Relaxed structures: PbSnTe2

The outermost plane of Sn on both faces of a (110) film of PbSnTe2 was replaced by Ge, Cd or Pt. The film has 12 atoms in its cell. They relaxed, at the in-plane lattice that an earlier step gave it.

A (110) film of PbSnTe2, about 10 Å thick ({100} on the underlying cubic axes), with Pt for the outermost Sn, relaxed in PBEsol (VASP):
12
Lattice="6.3593 0 0 0 6.3563 0 0 0 19.3419" pbc="T T F"
Pb 0 0 6.598
Te 0 3.178 6.571
Te 3.18 0 6.686
Pt 3.18 3.178 7.027
Te 0 0 9.671
Sn 3.18 0 9.671
Pb 0 3.178 9.671
Te 3.18 3.178 9.671
Pt 3.18 3.178 12.315
Pb 0 0 12.744
Te 3.18 0 12.656
Te 0 3.178 12.771
